Relaxed structures: RhNi2Cu2Al5

Biaxial strain was applied to RhNi2Cu2Al5 in the (001) plane. Positive strain is tensile. The atoms and the rest of the lattice relaxed, so that the only stress is the imposed one.

RhNi2Cu2Al5 (P4mm), relaxed in r2SCAN+SOC:
{"group": "P4mm", "cell": {"a": 2.941, "c": 14.466}, "sites": [["Al", "1b", 0.5, 0.5, 0.1029], ["Al", "1b", 0.5, 0.5, 0.3089], ["Al", "1b", 0.5, 0.5, 0.4994], ["Al", "1b", 0.5, 0.5, 0.6904], ["Al", "1b", 0.5, 0.5, 0.8981], ["Cu", "1a", 0, 0, 0.002], ["Cu", "1a", 0, 0, 0.2051], ["Ni", "1a", 0, 0, 0.4008], ["Ni", "1a", 0, 0, 0.5955], ["Rh", "1a", 0, 0, 0.7968]]}

RhNi2Cu2Al5 (P4mm), -1% biaxial strain in the (001) plane, relaxed in r2SCAN:
{"group": "P4mm", "cell": {"a": 2.911, "c": 14.654}, "sites": [["Al", "1b", 0.5, 0.5, 0.1028], ["Al", "1b", 0.5, 0.5, 0.3094], ["Al", "1b", 0.5, 0.5, 0.4995], ["Al", "1b", 0.5, 0.5, 0.6902], ["Al", "1b", 0.5, 0.5, 0.8978], ["Cu", "1a", 0, 0, 0.0018], ["Cu", "1a", 0, 0, 0.2051], ["Ni", "1a", 0, 0, 0.4015], ["Ni", "1a", 0, 0, 0.5957], ["Rh", "1a", 0, 0, 0.7961]]}

RhNi2Cu2Al5 (P4mm), -1% biaxial strain in the (001) plane, relaxed in PBEsol:
{"group": "P4mm", "cell": {"a": 2.912, "c": 14.617}, "sites": [["Al", "1b", 0.5, 0.5, 0.1028], ["Al", "1b", 0.5, 0.5, 0.3092], ["Al", "1b", 0.5, 0.5, 0.4996], ["Al", "1b", 0.5, 0.5, 0.6905], ["Al", "1b", 0.5, 0.5, 0.8979], ["Cu", "1a", 0, 0, 0.0018], ["Cu", "1a", 0, 0, 0.2051], ["Ni", "1a", 0, 0, 0.4013], ["Ni", "1a", 0, 0, 0.5957], ["Rh", "1a", 0, 0, 0.7963]]}

RhNi2Cu2Al5 (P4mm), -1% biaxial strain in the (001) plane, relaxed in r2SCAN+SOC:
{"group": "P4mm", "cell": {"a": 2.911, "c": 14.652}, "sites": [["Al", "1b", 0.5, 0.5, 0.1028], ["Al", "1b", 0.5, 0.5, 0.3094], ["Al", "1b", 0.5, 0.5, 0.4995], ["Al", "1b", 0.5, 0.5, 0.6902], ["Al", "1b", 0.5, 0.5, 0.8979], ["Cu", "1a", 0, 0, 0.0018], ["Cu", "1a", 0, 0, 0.2051], ["Ni", "1a", 0, 0, 0.4015], ["Ni", "1a", 0, 0, 0.5957], ["Rh", "1a", 0, 0, 0.7961]]}

RhNi2Cu2Al5 (P4mm), -0.5% biaxial strain in the (001) plane, relaxed in r2SCAN:
{"group": "P4mm", "cell": {"a": 2.926, "c": 14.559}, "sites": [["Al", "1b", 0.5, 0.5, 0.1029], ["Al", "1b", 0.5, 0.5, 0.3092], ["Al", "1b", 0.5, 0.5, 0.4995], ["Al", "1b", 0.5, 0.5, 0.6903], ["Al", "1b", 0.5, 0.5, 0.8979], ["Cu", "1a", 0, 0, 0.0018], ["Cu", "1a", 0, 0, 0.2051], ["Ni", "1a", 0, 0, 0.4012], ["Ni", "1a", 0, 0, 0.5957], ["Rh", "1a", 0, 0, 0.7964]]}

RhNi2Cu2Al5 (P4mm), -0.5% biaxial strain in the (001) plane, relaxed in PBEsol:
{"group": "P4mm", "cell": {"a": 2.926, "c": 14.515}, "sites": [["Al", "1b", 0.5, 0.5, 0.1028], ["Al", "1b", 0.5, 0.5, 0.3089], ["Al", "1b", 0.5, 0.5, 0.4996], ["Al", "1b", 0.5, 0.5, 0.6906], ["Al", "1b", 0.5, 0.5, 0.898], ["Cu", "1a", 0, 0, 0.0018], ["Cu", "1a", 0, 0, 0.2051], ["Ni", "1a", 0, 0, 0.401], ["Ni", "1a", 0, 0, 0.5956], ["Rh", "1a", 0, 0, 0.7966]]}

RhNi2Cu2Al5 (P4mm), -0.5% biaxial strain in the (001) plane, relaxed in r2SCAN+SOC:
{"group": "P4mm", "cell": {"a": 2.926, "c": 14.557}, "sites": [["Al", "1b", 0.5, 0.5, 0.1029], ["Al", "1b", 0.5, 0.5, 0.3092], ["Al", "1b", 0.5, 0.5, 0.4995], ["Al", "1b", 0.5, 0.5, 0.6903], ["Al", "1b", 0.5, 0.5, 0.8979], ["Cu", "1a", 0, 0, 0.0018], ["Cu", "1a", 0, 0, 0.2051], ["Ni", "1a", 0, 0, 0.4012], ["Ni", "1a", 0, 0, 0.5957], ["Rh", "1a", 0, 0, 0.7964]]}

RhNi2Cu2Al5 (P4mm), +0.5% biaxial strain in the (001) plane, relaxed in r2SCAN:
{"group": "P4mm", "cell": {"a": 2.955, "c": 14.373}, "sites": [["Al", "1b", 0.5, 0.5, 0.1031], ["Al", "1b", 0.5, 0.5, 0.3086], ["Al", "1b", 0.5, 0.5, 0.4994], ["Al", "1b", 0.5, 0.5, 0.6906], ["Al", "1b", 0.5, 0.5, 0.8982], ["Cu", "1a", 0, 0, 0.0022], ["Cu", "1a", 0, 0, 0.2051], ["Ni", "1a", 0, 0, 0.4006], ["Ni", "1a", 0, 0, 0.5952], ["Rh", "1a", 0, 0, 0.7971]]}

RhNi2Cu2Al5 (P4mm), +0.5% biaxial strain in the (001) plane, relaxed in PBEsol:
{"group": "P4mm", "cell": {"a": 2.956, "c": 14.328}, "sites": [["Al", "1b", 0.5, 0.5, 0.103], ["Al", "1b", 0.5, 0.5, 0.3084], ["Al", "1b", 0.5, 0.5, 0.4994], ["Al", "1b", 0.5, 0.5, 0.6908], ["Al", "1b", 0.5, 0.5, 0.8983], ["Cu", "1a", 0, 0, 0.0021], ["Cu", "1a", 0, 0, 0.2051], ["Ni", "1a", 0, 0, 0.4005], ["Ni", "1a", 0, 0, 0.5951], ["Rh", "1a", 0, 0, 0.7973]]}

RhNi2Cu2Al5 (P4mm), +0.5% biaxial strain in the (001) plane, relaxed in r2SCAN+SOC:
{"group": "P4mm", "cell": {"a": 2.955, "c": 14.371}, "sites": [["Al", "1b", 0.5, 0.5, 0.1031], ["Al", "1b", 0.5, 0.5, 0.3086], ["Al", "1b", 0.5, 0.5, 0.4993], ["Al", "1b", 0.5, 0.5, 0.6906], ["Al", "1b", 0.5, 0.5, 0.8982], ["Cu", "1a", 0, 0, 0.0022], ["Cu", "1a", 0, 0, 0.2051], ["Ni", "1a", 0, 0, 0.4006], ["Ni", "1a", 0, 0, 0.5952], ["Rh", "1a", 0, 0, 0.7971]]}

RhNi2Cu2Al5 (P4mm), +1% biaxial strain in the (001) plane, relaxed in r2SCAN:
{"group": "P4mm", "cell": {"a": 2.97, "c": 14.288}, "sites": [["Al", "1b", 0.5, 0.5, 0.1031], ["Al", "1b", 0.5, 0.5, 0.3084], ["Al", "1b", 0.5, 0.5, 0.4993], ["Al", "1b", 0.5, 0.5, 0.6908], ["Al", "1b", 0.5, 0.5, 0.8983], ["Cu", "1a", 0, 0, 0.0023], ["Cu", "1a", 0, 0, 0.2051], ["Ni", "1a", 0, 0, 0.4005], ["Ni", "1a", 0, 0, 0.5949], ["Rh", "1a", 0, 0, 0.7974]]}

RhNi2Cu2Al5 (P4mm), +1% biaxial strain in the (001) plane, relaxed in PBEsol:
{"group": "P4mm", "cell": {"a": 2.97, "c": 14.247}, "sites": [["Al", "1b", 0.5, 0.5, 0.103], ["Al", "1b", 0.5, 0.5, 0.3082], ["Al", "1b", 0.5, 0.5, 0.4994], ["Al", "1b", 0.5, 0.5, 0.691], ["Al", "1b", 0.5, 0.5, 0.8983], ["Cu", "1a", 0, 0, 0.0022], ["Cu", "1a", 0, 0, 0.2051], ["Ni", "1a", 0, 0, 0.4004], ["Ni", "1a", 0, 0, 0.5949], ["Rh", "1a", 0, 0, 0.7975]]}

RhNi2Cu2Al5 (P4mm), +1% biaxial strain in the (001) plane, relaxed in r2SCAN+SOC:
{"group": "P4mm", "cell": {"a": 2.97, "c": 14.286}, "sites": [["Al", "1b", 0.5, 0.5, 0.1031], ["Al", "1b", 0.5, 0.5, 0.3084], ["Al", "1b", 0.5, 0.5, 0.4993], ["Al", "1b", 0.5, 0.5, 0.6908], ["Al", "1b", 0.5, 0.5, 0.8983], ["Cu", "1a", 0, 0, 0.0023], ["Cu", "1a", 0, 0, 0.2051], ["Ni", "1a", 0, 0, 0.4005], ["Ni", "1a", 0, 0, 0.5949], ["Rh", "1a", 0, 0, 0.7974]]}

RhNi2Cu2Al5 (P4mm), +1% biaxial strain in the (001) plane, other dimensions held, relaxed in r2SCAN:
{"group": "P4mm", "cell": {"a": 2.97, "c": 14.467}, "sites": [["Al", "1b", 0.5, 0.5, 0.1029], ["Al", "1b", 0.5, 0.5, 0.309], ["Al", "1b", 0.5, 0.5, 0.4996], ["Al", "1b", 0.5, 0.5, 0.6907], ["Al", "1b", 0.5, 0.5, 0.8976], ["Cu", "1a", 0, 0, 0.0018], ["Cu", "1a", 0, 0, 0.2053], ["Ni", "1a", 0, 0, 0.4008], ["Ni", "1a", 0, 0, 0.5953], ["Rh", "1a", 0, 0, 0.797]]}

RhNi2Cu2Al5 (P4mm), +1% biaxial strain in the (001) plane, other dimensions held, relaxed in PBEsol:
{"group": "P4mm", "cell": {"a": 2.97, "c": 14.418}, "sites": [["Al", "1b", 0.5, 0.5, 0.1028], ["Al", "1b", 0.5, 0.5, 0.3087], ["Al", "1b", 0.5, 0.5, 0.4996], ["Al", "1b", 0.5, 0.5, 0.691], ["Al", "1b", 0.5, 0.5, 0.8977], ["Cu", "1a", 0, 0, 0.0018], ["Cu", "1a", 0, 0, 0.2052], ["Ni", "1a", 0, 0, 0.4007], ["Ni", "1a", 0, 0, 0.5953], ["Rh", "1a", 0, 0, 0.7971]]}

RhNi2Cu2Al5 (P4mm), +1% biaxial strain in the (001) plane, other dimensions held, relaxed in r2SCAN+SOC:
{"group": "P4mm", "cell": {"a": 2.97, "c": 14.465}, "sites": [["Al", "1b", 0.5, 0.5, 0.1029], ["Al", "1b", 0.5, 0.5, 0.309], ["Al", "1b", 0.5, 0.5, 0.4996], ["Al", "1b", 0.5, 0.5, 0.6907], ["Al", "1b", 0.5, 0.5, 0.8976], ["Cu", "1a", 0, 0, 0.0018], ["Cu", "1a", 0, 0, 0.2053], ["Ni", "1a", 0, 0, 0.4008], ["Ni", "1a", 0, 0, 0.5953], ["Rh", "1a", 0, 0, 0.797]]}
